Relaxed structures from a DFT study of interstitial Ta in As2Se3 (P21/c)

They can include metastable forms and reference structures, such as a clean host or a free molecule. Learned potentials proposed many of the starting structures, and made any amorphous part.

A periodic cell (As24Se36Ta, charge -1), relaxed in r2SCAN+rVV10 with forces of up to 0.14 eV/Å left:
61
Lattice="0 9.9959 0 0.1042 0 12.0943 12.9675 0 0.0064" pbc="T T T"
As 8.103 6.894 0.15
As 12.512 6.655 0.194
As 4.015 6.797 0.21
Se 0.23 8.698 1.226
Se 8.862 8.924 1.251
Se 4.405 9 1.318
Se 1.888 1.991 1.51
Se 6.388 2.006 1.535
Se 10.591 1.984 1.51
Se 10.906 5.862 1.849
Se 2.466 5.808 1.851
Se 6.599 6.079 1.878
As 1.825 7.896 2.88
As 10.384 7.996 2.867
As 6.026 8.203 2.891
As 4.824 3.065 3.074
As 0.467 2.969 3.248
As 9.171 2.979 3.218
Se 4.276 0.931 4.134
Se 12.817 0.836 4.223
Se 8.589 0.893 4.265
Se 0.406 6.855 4.593
Se 8.958 6.997 4.573
Se 4.667 7.066 4.588
Se 6.351 3.84 4.815
Se 2.037 3.722 4.927
Se 10.709 3.765 4.923
As 2.764 1.641 5.869
As 11.296 1.675 5.927
As 6.985 1.786 5.877
As 1.826 8.048 6.218
As 10.425 8.13 6.186
As 5.996 8.336 6.201
Se 2.537 6.026 7.297
Se 10.964 6.073 7.288
Se 6.691 6.289 7.253
Se 4.086 2.815 7.617
Se 12.747 2.817 7.566
Se 8.196 3.003 7.61
Se 4.396 9.163 7.818
Se 8.931 9.153 7.806
Se 0.26 8.914 7.895
As 12.608 6.817 8.905
As 4.104 6.952 8.941
As 8.244 7.112 8.918
As 6.903 1.562 9.072
As 2.571 1.706 9.179
As 11.313 1.843 9.273
Se 1.876 3.841 10.14
Se 10.807 3.997 10.235
Se 7.043 4.748 10.546
As 4.417 4.558 10.647
Se 11.243 7.845 10.641
Se 6.861 8.215 10.634
Se 2.574 7.773 10.655
Se 12.816 0.997 10.985
Se 4.032 1.073 11.002
Se 8.37 1.233 11.014
Ta 5.918 2.656 11.25
As 0.487 3.065 12.022
As 9.306 3.308 12.008

A periodic cell (As24Se36Ta, charge -1, net moment 2 μB), relaxed in r2SCAN+rVV10 with forces of up to 0.28 eV/Å left:
61
Lattice="0 9.9959 0 0.1042 0 12.0943 12.9675 0 0.0064" pbc="T T T"
As 9.302 3.346 0.013
As 8.137 6.857 0.135
As 12.511 6.64 0.196
As 3.973 6.754 0.223
Se 0.246 8.694 1.202
Se 8.868 8.898 1.216
Se 4.492 8.942 1.258
Se 1.879 1.981 1.497
Se 10.623 1.962 1.549
Se 6.411 1.903 1.557
Se 6.632 6.02 1.85
Se 2.451 5.822 1.905
Se 10.915 5.903 1.875
As 1.819 7.936 2.889
As 10.393 8.045 2.873
As 6.068 8.148 2.879
As 4.837 2.986 3.082
As 0.446 2.946 3.233
As 9.173 2.957 3.237
Se 12.817 0.826 4.248
Se 4.241 0.889 4.159
Se 8.636 0.86 4.293
Se 0.395 6.923 4.603
Se 8.979 7.026 4.58
Se 4.673 7.057 4.578
Se 6.348 3.796 4.816
Se 2.03 3.732 4.888
Se 10.712 3.786 4.919
As 2.729 1.679 5.898
As 11.287 1.706 5.937
As 7.021 1.767 5.908
As 1.821 8.119 6.222
As 10.433 8.162 6.196
As 6.008 8.342 6.182
Se 6.693 6.279 7.222
Se 2.543 6.074 7.254
Se 11 6.1 7.273
Se 4.001 2.91 7.622
Se 12.722 2.884 7.573
Se 8.253 2.966 7.611
Se 4.429 9.194 7.816
Se 8.932 9.155 7.828
Se 0.274 8.95 7.92
As 12.626 6.831 8.908
As 4.111 6.985 8.903
As 8.248 7.095 8.893
As 6.879 1.459 9.048
As 2.449 1.857 9.189
As 11.288 1.895 9.264
Se 1.77 3.958 10.182
Se 10.837 4.038 10.312
Se 6.957 4.638 10.451
As 4.552 4.579 10.602
Se 11.253 7.846 10.646
Se 6.858 8.135 10.628
Se 2.575 7.732 10.652
Se 3.941 1.05 10.947
Se 12.806 1.029 10.956
Se 8.284 1.271 11.012
Ta 5.921 2.476 11.258
As 0.445 3.083 12.039

A periodic cell (As48Se72Ta, charge +3), relaxed in r2SCAN+rVV10:
121
Lattice="0.1042 9.9959 12.0943 -0.1042 9.9959 -12.0943 -12.9675 9.9959 -0.0064" pbc="T T T"
Se -2.499 12.025 -10.62
Se -6.483 15.971 -10.227
As -11.384 17.962 -9.261
As -3.856 13.05 -8.875
Se -4.497 10.943 -7.885
Se -0.176 10.854 -7.914
Se -8.45 17.061 -7.556
Se -12.77 16.96 -7.517
Se -2.272 13.793 -7.208
Se -6.644 13.868 -7.196
As -10.351 21.701 -6.258
As -1.668 11.71 -6.193
As -5.988 11.808 -6.156
As -11.36 18.217 -5.966
As -7.052 18.3 -5.995
As -2.801 8.22 -5.933
Se -2.15 6.165 -4.887
Se -10.616 16.193 -4.885
Se -2.1 16.169 -4.868
Se -6.579 16.249 -4.816
Se -0.255 12.941 -4.571
Se -8.968 13.022 -4.562
Se -4.564 13.035 -4.578
Se -9.016 22.943 -4.594
Se -12.944 19.053 -4.306
Se -8.575 19.205 -4.296
Se -4.268 9.082 -4.194
Se -4.266 19.082 -4.223
As -0.563 6.96 -3.258
As -8.978 17.042 -3.333
As -4.859 6.97 -3.175
As -0.536 16.928 -3.179
As -4.88 16.993 -3.202
As -10.528 21.943 -2.999
As -1.654 11.91 -2.857
As -6.007 12.044 -2.871
As -5.949 21.927 -2.859
As -10.336 11.966 -2.829
Se -2.237 4.097 -1.841
Se -2.092 14.004 -1.766
Se -10.941 14.067 -1.828
Se -6.578 14.15 -1.839
Se -10.962 23.997 -1.847
Se -10.751 17.962 -1.625
Se -6.266 7.986 -1.464
Se -1.91 8.003 -1.492
Se -6.228 18.046 -1.479
Se -1.946 17.907 -1.446
Se -8.821 21.022 -1.346
Se -0.056 11.04 -1.183
Se -8.719 11.216 -1.192
Se -4.448 11.202 -1.216
Se -0.133 1.148 -1.141
Se -4.431 21.222 -1.134
As -3.754 3.298 -0.119
As -12.441 13.2 -0.116
As -3.764 13.22 -0.144
As -8.122 13.273 -0.143
As -12.389 23.075 -0.107
As -8.209 23.237 -0.116
As -4.873 6.756 0.13
As -0.466 6.807 0.058
As -0.531 16.683 0.142
As -4.891 16.768 0.118
As -9.165 26.72 0.133
As -9.462 16.91 0.175
Ta -10.082 19.562 0.343
Se -8.558 8.81 1.147
Se -4.205 8.825 1.142
Se -12.608 18.845 1.236
Se -4.204 18.778 1.223
Se -12.892 28.725 1.195
Se -7.943 19.52 1.397
Se -2.426 11.93 1.461
Se -11.025 11.963 1.462
Se -6.692 12.061 1.454
Se -10.857 21.812 1.471
Se -6.683 22.375 1.494
Se -6.567 15.976 1.747
Se -1.893 6.028 1.838
Se -10.827 15.727 1.779
Se -2.086 15.817 1.839
Se -10.665 25.844 1.846
As -6.958 8.115 2.811
As -2.661 8.105 2.835
As -11.157 17.778 2.943
As -2.631 17.925 2.87
As -6.665 17.935 3.072
As -12.459 12.967 3.163
As -8.11 13.036 3.184
As -3.734 12.997 3.194
As -8.183 23.132 3.296
As -12.678 22.901 3.351
Se -8.666 10.907 4.166
Se -4.337 10.93 4.248
Se -0.077 10.736 4.315
Se -8.704 20.974 4.279
Se -4.008 7.026 4.546
Se -4.082 16.903 4.575
Se -8.291 17.037 4.595
Se -1.926 13.724 4.749
Se -12.684 17.02 4.654
Se -10.908 13.772 4.843
Se -6.551 13.836 4.864
Se -11.048 23.785 4.883
As -5.899 11.8 5.921
As -1.558 11.685 6.028
As -10.254 21.772 5.968
As -2.619 8.23 6.181
As -11.267 18.249 6.257
As -6.966 18.304 6.273
Se -10.601 16.17 7.231
Se -6.327 16.208 7.239
Se -4.498 13.024 7.53
Se -0.161 12.941 7.575
Se -12.804 19.065 7.956
Se -8.508 19.098 7.957
As -9.061 16.954 8.93
As -1.588 11.943 9.301
Se -6.657 14.006 10.207
Se -10.494 17.931 10.643

A periodic cell (As48Se72Ta, charge +1), relaxed in r2SCAN+rVV10:
121
Lattice="0.1042 9.9959 12.0943 -0.1042 9.9959 -12.0943 -12.9675 9.9959 -0.0064" pbc="T T T"
Se -2.488 11.952 -10.644
Se -6.535 15.899 -10.232
As -11.463 18.023 -9.222
As -3.897 12.977 -8.926
Se -0.224 10.841 -7.868
Se -4.489 10.883 -7.885
Se -12.858 16.983 -7.495
Se -8.531 16.988 -7.502
Se -2.344 13.782 -7.247
Se -6.543 13.855 -7.228
As -1.714 11.748 -6.157
As -5.984 11.787 -6.167
As -10.33 21.684 -6.178
As -2.781 8.227 -5.88
As -11.462 18.208 -5.896
As -7.135 18.23 -5.906
Se -10.818 16.148 -4.861
Se -2.149 6.184 -4.801
Se -6.502 16.178 -4.826
Se -2.39 16.124 -4.738
Se -8.942 12.951 -4.583
Se -4.583 13.006 -4.554
Se -0.298 12.99 -4.589
Se -8.94 22.932 -4.594
Se -4.289 9.087 -4.158
Se -8.664 19.063 -4.191
Se -4.38 19.098 -4.156
Se -12.942 19.071 -4.141
As -4.854 6.967 -3.156
As -9.212 16.918 -3.236
As -0.666 16.872 -3.195
As -0.555 6.963 -3.139
As -4.96 16.983 -3.144
As -10.34 11.894 -2.881
As -5.99 11.952 -2.86
As -1.703 11.996 -2.853
As -6.026 21.947 -2.862
As -10.343 21.952 -2.845
Se -2.235 3.902 -1.937
Se -10.956 13.984 -1.854
Se -2.324 14.106 -1.851
Se -10.91 24.103 -1.912
Se -6.632 14.042 -1.839
Se -10.627 17.897 -1.46
Se -6.307 7.951 -1.448
Se -1.985 17.947 -1.45
Se -6.387 18.008 -1.392
Se -1.815 8.005 -1.308
Se -8.758 11.111 -1.22
Se -4.427 11.178 -1.179
Se -0.139 11.262 -1.166
Se -4.479 21.14 -1.183
Se -8.773 21.2 -1.158
As -3.751 3.19 -0.177
As -12.487 13.057 -0.178
As -12.451 23.349 -0.18
As -8.144 13.15 -0.139
As -3.819 13.235 -0.123
As -8.1 23.268 -0.147
As -0.773 6.24 0.023
As -9.135 16.728 0.028
As -4.929 6.728 0.141
As -9.279 26.711 0.132
As -0.602 16.722 0.161
As -4.941 16.763 0.155
Se -8.62 8.777 1.17
Se -4.262 8.791 1.181
Se -4.287 18.799 1.223
Se -12.432 19.084 1.198
Se -12.933 28.776 1.198
Se -8.771 18.753 1.342
Se -11.085 11.841 1.441
Se -6.695 22.043 1.447
Se -10.992 22.251 1.431
Se -6.72 11.945 1.458
Se -2.398 12.033 1.472
Se -10.455 15.48 1.715
Se -6.469 15.891 1.87
Se -2.144 15.885 1.867
Se -10.776 25.898 1.88
Se -2.009 5.927 2.058
Ta -12.396 16.858 2.203
As -7.059 8.02 2.85
As -2.789 8.164 2.947
As -2.694 18.006 2.874
As -10.816 18.889 2.879
As -6.98 17.966 2.953
As -12.447 12.907 3.162
As -8.14 12.926 3.188
As -3.821 13.033 3.194
As -12.454 23.071 3.197
As -8.031 23.091 3.205
Se -0.11 10.921 4.141
Se -8.704 10.819 4.212
Se -4.42 10.906 4.169
Se -8.52 20.974 4.235
Se -4.157 7.061 4.601
Se -4.094 17.001 4.616
Se -0.03 6.781 4.671
Se -8.376 16.989 4.651
Se -10.877 13.712 4.819
Se -6.597 13.769 4.86
Se -2.275 13.808 4.884
Se -10.861 23.773 4.874
As -5.919 11.732 5.917
As -1.612 11.73 5.873
As -10.183 21.714 5.88
As -11.435 18.101 6.064
As -6.98 18.237 6.248
As -2.736 8.203 6.265
Se -10.703 16.105 7.169
Se -6.314 16.174 7.264
Se -0.189 12.864 7.494
Se -4.507 12.95 7.507
Se 0.059 8.959 7.826
Se -8.571 19.044 7.896
As -9.172 16.92 8.866
As -1.592 11.77 9.171
Se -6.479 14.079 10.216
Se -10.572 17.92 10.603
Se -0.012 11.009 10.838

A periodic cell (As48Se72Ta, charge -1), relaxed in r2SCAN+rVV10:
121
Lattice="0.1042 9.9959 12.0943 -0.1042 9.9959 -12.0943 -12.9675 9.9959 -0.0064" pbc="T T T"
As -9.016 16.932 -11.919
Se -2.474 11.978 -10.62
Se -6.488 16.116 -10.243
As -11.255 18.008 -9.283
As -3.906 12.984 -8.921
Se -0.22 10.905 -7.909
Se -4.485 10.913 -7.84
Se -12.717 16.99 -7.575
Se -8.422 17.11 -7.507
Se -6.7 13.857 -7.336
Se -2.357 13.809 -7.239
As -1.742 11.749 -6.192
As -6.063 11.832 -6.215
As -10.417 21.722 -6.208
As -2.705 8.268 -5.947
As -11.362 18.216 -5.942
As -7.064 18.296 -5.867
Se -10.729 16.155 -4.901
Se -6.379 16.219 -4.888
Se -1.977 16.153 -4.879
Se -2.162 6.213 -4.848
Se -0.345 12.944 -4.559
Se -8.966 13.035 -4.608
Se -4.679 13.066 -4.595
Se -9.043 22.85 -4.495
Se -4.209 9.247 -4.287
Se -12.893 19.051 -4.223
Se -4.147 19.077 -4.232
Se -8.615 19.056 -4.149
As -0.531 6.945 -3.217
As -4.841 7.18 -3.192
As -9.18 16.912 -3.206
As -4.781 16.974 -3.232
As -0.415 16.955 -3.209
As -6.175 21.566 -3.023
As -10.333 11.982 -2.873
As -6.072 12.046 -2.857
As -1.822 11.972 -2.858
As -10.573 21.798 -2.928
Se -11.228 23.939 -1.965
Se -2.329 4.059 -1.858
Se -10.977 14.087 -1.88
Se -2.311 14.122 -1.876
Se -6.664 14.167 -1.871
Se -1.887 7.968 -1.465
Se -6.193 8.302 -1.472
Se -10.619 17.877 -1.483
Se -6.188 17.973 -1.498
Se -1.837 17.96 -1.492
As -8.6 24.614 -1.411
Se -0.138 1.179 -1.178
Se -8.775 11.235 -1.176
Se -4.516 11.284 -1.153
Se -0.336 11.111 -1.138
Se -9.092 21.144 -1.123
Se -4.721 21.235 -1.109
Ta -7.162 22.667 -0.858
As -3.796 3.316 -0.079
As -12.473 13.239 -0.144
As -8.163 13.318 -0.141
As -3.842 13.353 -0.14
As -12.62 23.163 -0.108
As -0.506 6.741 0.146
As -4.873 6.945 0.127
As -9.151 16.753 0.112
As -4.793 16.762 0.11
As -0.435 16.752 0.122
Se -8.493 18.833 1.121
Se -4.103 18.815 1.138
Se -4.134 8.98 1.246
Se -12.799 18.786 1.19
Se -12.746 28.794 1.158
Se -8.498 9.097 1.331
Se -11.073 12.04 1.472
Se -2.477 12.13 1.49
Se -6.734 12.184 1.488
Se -6.626 21.94 1.512
Se -11.129 22.046 1.468
Se -2.078 5.938 1.822
Se -1.966 15.917 1.838
Se -6.317 15.951 1.832
Se -10.496 25.922 1.773
Se -10.621 15.903 1.863
As -2.556 18.038 2.829
As -6.907 18.085 2.789
As -2.598 8.066 2.855
As -6.912 8.236 2.908
As -11.212 18.019 2.856
As -8.152 23.056 3.048
As -12.509 13.035 3.199
As -8.2 13.125 3.208
As -3.874 13.131 3.227
As -12.526 23.038 3.207
Se -8.736 20.957 4.126
Se -0.161 10.923 4.203
Se -8.789 10.975 4.155
Se -4.463 10.99 4.16
Se -4.002 17.046 4.538
Se -8.284 17.076 4.532
Se -3.999 7.048 4.578
Se -12.579 16.988 4.59
Se -10.926 23.811 4.846
Se -10.967 13.816 4.91
Se -2.302 13.842 4.925
Se -6.67 13.865 4.93
As -6.002 11.772 5.885
As -1.683 11.756 5.916
As -10.225 21.763 5.873
As -6.911 18.372 6.111
As -2.541 8.208 6.167
As -11.146 18.202 6.187
Se -6.273 16.339 7.223
Se -10.428 16.189 7.276
Se -0.25 12.938 7.528
Se -4.751 12.968 7.592
Se -8.454 19.283 7.758
Se -12.689 19.062 7.878
As -8.833 17.124 8.894
As -1.624 11.934 9.26
Se -5.943 14.78 10.51
Se -10.305 18.01 10.622

A periodic cell (As48Se72Ta, charge -3), relaxed in r2SCAN+rVV10:
121
Lattice="0.1042 9.9959 12.0943 -0.1042 9.9959 -12.0943 -12.9675 9.9959 -0.0064" pbc="T T T"
Se -2.523 11.993 -10.641
Se -6.441 15.91 -10.23
As -11.292 17.95 -9.25
As -3.871 13.028 -8.883
Se -4.49 10.926 -7.864
Se -0.211 10.731 -7.793
Se -12.674 16.913 -7.514
Se -8.449 16.951 -7.493
Se -2.241 13.767 -7.25
Se -6.554 13.878 -7.207
As -1.729 11.709 -6.137
As -6.015 11.806 -6.139
As -10.388 21.592 -6.101
As -2.659 8.197 -5.948
As -11.321 18.159 -5.87
As -7.104 18.232 -5.869
Se -2.035 6.143 -4.906
Se -2.055 16.122 -4.905
Se -6.428 16.183 -4.827
Se -10.716 16.156 -4.7
Se -8.948 12.92 -4.609
Se -0.343 12.908 -4.5
Se -4.681 12.996 -4.486
Se -9.021 22.901 -4.514
Se -12.944 19.095 -4.297
Se -4.167 9.06 -4.226
Se -4.191 19.05 -4.214
Se -8.589 19.06 -4.125
As -4.711 6.94 -3.191
As -0.558 7.034 -3.191
As -0.469 16.849 -3.225
As -4.812 16.947 -3.207
As -9.192 17.009 -2.959
As -10.307 11.731 -2.913
As -6.077 21.934 -2.864
As -1.777 11.9 -2.785
As -6.275 12.014 -2.776
As -10.378 21.871 -2.769
Se -2.248 3.99 -1.873
Se -10.926 13.887 -1.871
Se -2.383 14.026 -1.813
Se -10.999 24.004 -1.831
Se -6.821 14.153 -1.747
Se -2.094 8.046 -1.596
Se -6.198 7.946 -1.512
Se -1.855 17.825 -1.467
Se -8.727 10.888 -1.407
Se -6.171 17.941 -1.44
Se -10.727 18.105 -1.448
Se -4.66 11.183 -1.151
Se -4.504 21.166 -1.185
Se -0.235 11.112 -1.088
Se -8.788 21.153 -1.086
As -3.799 3.23 -0.163
As -0.696 6.684 -0.077
As -12.42 13.073 -0.14
As -3.942 13.213 -0.114
As -8.457 13.271 -0.132
As -12.501 23.179 -0.096
As -8.123 23.253 -0.122
As -4.819 6.755 0.132
As -0.454 16.616 0.132
As -4.648 16.772 0.086
As -9.093 26.698 0.113
Ta -10.302 17.424 1.048
Se -12.662 18.473 1.131
Se -3.949 18.829 1.132
Se -12.757 28.686 1.143
Se -8.495 8.796 1.158
Se -4.192 8.808 1.182
Se -8.23 18.834 1.215
Se -11.081 11.718 1.466
Se -2.536 11.995 1.492
Se -6.952 12.126 1.488
As -8.8 15.325 1.509
Se -11.07 22.009 1.496
Se -6.643 22.157 1.475
Se -11.266 15.209 1.689
Se -2.113 5.877 1.754
Se -10.586 25.834 1.845
Se -1.966 15.819 1.867
Se -6.001 15.929 1.891
As -2.57 7.997 2.811
As -2.469 17.966 2.847
As -6.966 8.017 2.872
As -6.64 18.053 2.899
As -12.458 12.813 3.196
As -8.399 12.98 3.232
As -3.944 12.988 3.222
As -12.487 22.994 3.217
As -8.034 23.164 3.213
As -10.589 18.454 3.321
Se -8.638 21.009 4.097
Se -4.55 10.878 4.205
Se -0.098 10.863 4.188
Se -8.741 10.714 4.367
Se -8.078 17.004 4.513
Se -3.935 16.966 4.532
Se -12.4 17.262 4.488
Se -3.962 7.011 4.56
Se -10.962 13.652 4.913
Se -6.755 13.821 4.864
Se -2.343 13.756 4.876
Se -10.922 23.785 4.887
As -10.174 21.713 5.84
As -1.641 11.692 5.88
As -6.083 11.763 5.894
As -2.544 8.203 6.173
As -6.757 18.202 6.172
As -11.19 18.323 6.252
Se -6.133 16.131 7.196
Se -10.51 16.198 7.155
Se -4.59 12.93 7.494
Se -0.219 12.868 7.491
Se -8.272 19.02 7.902
Se -12.799 19.012 7.994
As -8.943 16.885 8.852
As -1.605 11.845 9.223
Se -6.551 14.069 10.203
Se -10.432 17.789 10.576
Se -0.051 11.017 10.862

A periodic cell (As48Se72Ta, charge +5), relaxed in r2SCAN+rVV10:
121
Lattice="0.1042 9.9959 12.0943 -0.1042 9.9959 -12.0943 -12.9675 9.9959 -0.0064" pbc="T T T"
Se -2.495 12.03 -10.635
Se -6.513 15.903 -10.264
As -11.392 18.003 -9.262
As -3.904 13.023 -8.916
Se -0.149 10.878 -7.955
Se -4.491 10.912 -7.888
Se -8.501 17.052 -7.59
Se -12.749 17.005 -7.49
Se -6.653 13.818 -7.259
Se -2.33 13.788 -7.243
As -1.683 11.703 -6.265
As -10.324 21.753 -6.291
As -5.983 11.793 -6.167
As -7.08 18.317 -6.086
As -2.864 8.317 -5.901
As -11.306 18.235 -5.949
Se -2.201 6.224 -4.918
Se -10.558 16.186 -4.908
Se -2.176 16.159 -4.832
Se -6.683 16.254 -4.792
Se -8.975 13.01 -4.61
Se -4.555 13.039 -4.601
Se -0.301 12.982 -4.646
Se -12.889 19.055 -4.261
Se -8.534 19.198 -4.32
Se -4.341 19.093 -4.236
Se -4.26 9.13 -4.128
As -8.804 16.964 -3.458
As -0.59 6.956 -3.268
As -0.567 16.944 -3.194
As -4.907 17.027 -3.173
As -4.823 6.989 -3.115
As -10.541 22.139 -3.09
As -1.661 11.935 -2.96
As -6.004 12.061 -2.883
As -5.96 21.948 -2.862
As -10.346 12.042 -2.828
Se -6.526 14.183 -1.856
Se -10.997 24.188 -1.914
Se -2.284 4.13 -1.83
Se -2.025 13.989 -1.787
Se -10.939 14.162 -1.845
Se -10.852 18.037 -1.561
Se -1.898 8.032 -1.485
Se -1.965 17.941 -1.459
Se -6.271 8 -1.442
Se -6.219 18.068 -1.422
Se -8.927 21.164 -1.432
Se -4.431 11.208 -1.234
Se -8.716 11.286 -1.199
Se -12.957 21.146 -1.16
Se -4.429 21.22 -1.162
Se -0.118 1.218 -1.142
As -3.745 13.21 -0.153
As -8.081 13.325 -0.151
As -12.503 23.317 -0.223
As -3.787 3.286 -0.112
As -12.428 13.273 -0.127
As -8.183 23.168 -0.128
As -4.888 6.75 0.133
As -0.522 6.823 0.116
As -0.538 16.73 0.124
As -4.798 16.79 0.121
Ta -10.671 19.908 0.072
As -9.225 26.75 0.108
As -9.344 17.005 0.177
Se -8.566 8.819 1.12
Se -4.238 8.809 1.176
Se -4.092 18.82 1.196
Se -0.015 18.766 1.248
Se -11.012 12.037 1.439
Se -6.669 12.09 1.435
Se -12.778 18.868 1.356
Se -8.812 19.078 1.376
Se -10.982 22.023 1.402
Se -2.417 11.942 1.458
Se -6.789 21.977 1.452
Se -2.077 15.81 1.83
Se -10.678 15.884 1.849
Se -6.4 16.006 1.822
Se -10.721 25.879 1.834
Se -1.971 5.989 1.85
As -6.979 8.058 2.764
As -2.538 17.946 2.832
As -2.724 8.065 2.878
As -12.469 13.01 3.134
As -11.267 17.87 3.096
As -3.779 12.986 3.177
As -8.083 13.065 3.173
As -8.161 23.012 3.228
As -6.265 17.865 3.297
As -12.786 23.011 3.402
Se -8.659 10.93 4.136
Se -4.343 10.913 4.234
Se -0.134 10.806 4.31
Se -8.737 20.919 4.275
Se -4.146 16.888 4.541
Se -4.082 6.973 4.579
Se -8.085 17.039 4.632
Se -12.758 16.911 4.677
Se -2.005 13.748 4.774
Se -10.916 13.811 4.813
Se -6.528 13.83 4.874
Se -11.053 23.799 4.864
As -5.893 11.785 5.918
As -10.312 21.768 5.944
As -1.6 11.706 6.063
As -2.684 8.202 6.185
As -11.355 18.246 6.24
As -6.934 18.355 6.372
Se -10.62 16.2 7.214
Se -6.292 16.247 7.303
Se -8.874 13.053 7.428
Se -4.502 13.027 7.522
Se -0.195 12.987 7.572
Se -12.873 19.086 7.933
Se -8.568 19.143 7.955
As -9.103 17 8.925
As -1.605 11.981 9.316
Se -6.625 14.026 10.243
Se -10.541 17.988 10.632

A periodic cell (As48Se72Ta, charge -2, net moment 1 μB), relaxed in r2SCAN+rVV10:
121
Lattice="0.1042 9.9959 12.0943 -0.1042 9.9959 -12.0943 -12.9675 9.9959 -0.0064" pbc="T T T"
As -8.98 16.849 -11.938
Se -2.415 11.959 -10.607
Se -6.463 16.088 -10.234
As -11.214 17.98 -9.304
As -3.874 12.953 -8.936
Se -0.227 10.887 -7.896
Se -4.453 10.88 -7.843
Se -12.711 16.98 -7.597
Se -8.419 17.084 -7.509
Se -6.678 13.828 -7.366
Se -2.356 13.806 -7.234
As -1.745 11.748 -6.185
As -6.047 11.808 -6.238
As -10.427 21.72 -6.201
As -2.702 8.252 -5.957
As -11.366 18.194 -5.95
As -7.068 18.27 -5.863
Se -2.161 6.197 -4.856
Se -10.77 16.123 -4.908
Se -6.366 16.183 -4.914
Se -1.938 16.153 -4.891
Se -0.349 12.949 -4.555
Se -8.956 13.021 -4.616
Se -4.684 13.046 -4.603
Se -9.073 22.875 -4.499
Se -4.212 9.216 -4.291
Se -12.898 19.039 -4.232
Se -4.153 19.043 -4.204
Se -8.618 19.003 -4.135
As -0.539 6.934 -3.217
As -4.838 7.141 -3.195
As -9.2 16.851 -3.222
As -4.779 16.917 -3.244
As -0.377 16.955 -3.219
As -6.288 21.474 -3.081
As -10.326 11.96 -2.882
As -6.073 12.009 -2.869
As -1.826 11.968 -2.862
As -10.589 21.826 -2.917
Se -11.254 23.967 -1.961
Se -10.961 14.063 -1.88
Se -6.668 14.128 -1.878
Se -2.327 14.115 -1.879
Se -2.219 4.104 -1.795
Se -1.896 7.964 -1.468
Se -6.186 8.263 -1.471
Se -10.617 17.826 -1.49
Se -6.208 17.877 -1.518
Se -1.814 17.948 -1.505
As -8.536 24.614 -1.471
Se -0.139 1.165 -1.197
Se -8.775 11.195 -1.184
Se -4.518 11.259 -1.161
Se -4.887 21.215 -1.166
Se -0.346 11.115 -1.137
Se -9.124 21.132 -1.132
Ta -7.126 22.608 -0.878
As -12.469 13.217 -0.146
As -8.166 13.279 -0.145
As -3.853 13.333 -0.145
As -12.62 23.172 -0.115
As -3.645 3.41 -0.01
As -4.848 6.906 0.134
As -9.148 16.705 0.104
As -4.775 16.744 0.096
As -0.411 16.743 0.109
As -0.526 6.726 0.154
Se -8.475 18.796 1.082
Se -4.092 18.825 1.093
Se -12.702 28.782 1.141
Se -4.146 8.973 1.248
Se -12.781 18.776 1.17
Se -8.494 9.066 1.337
Se -11.12 22.037 1.449
Se -11.076 12.009 1.475
Se -2.474 12.124 1.482
Se -6.735 12.161 1.49
Se -6.591 21.879 1.5
Se -2.097 5.981 1.846
Se -6.29 15.935 1.826
Se -1.951 15.922 1.821
Se -10.482 25.877 1.759
Se -10.622 15.886 1.865
As -11.204 18.011 2.844
As -2.558 18.047 2.796
As -6.895 18.072 2.765
As -2.594 8.129 2.87
As -6.912 8.221 2.903
As -8.119 23.012 3.01
As -12.525 13.008 3.186
As -8.21 13.101 3.204
As -3.867 13.122 3.223
As -12.509 23.028 3.196
Se -8.723 20.93 4.113
Se -0.15 10.918 4.199
Se -8.81 10.953 4.157
Se -4.455 10.982 4.151
Se -3.99 17.041 4.511
Se -8.271 17.062 4.509
Se -3.981 7.075 4.586
Se -12.575 16.997 4.581
Se -10.9 23.796 4.827
Se -10.984 13.801 4.896
Se -6.676 13.848 4.913
Se -2.285 13.84 4.907
As -5.998 11.764 5.885
As -1.686 11.753 5.907
As -10.208 21.748 5.858
As -6.898 18.352 6.098
As -2.534 8.219 6.189
As -11.118 18.193 6.182
Se -10.407 16.164 7.249
Se -6.259 16.31 7.203
Se -0.253 12.919 7.525
Se -4.753 12.917 7.59
Se -8.445 19.267 7.731
Se -12.65 19.066 7.876
As -8.798 17.074 8.876
As -1.642 11.951 9.268
Se -5.921 14.741 10.497
Se -10.262 17.957 10.612
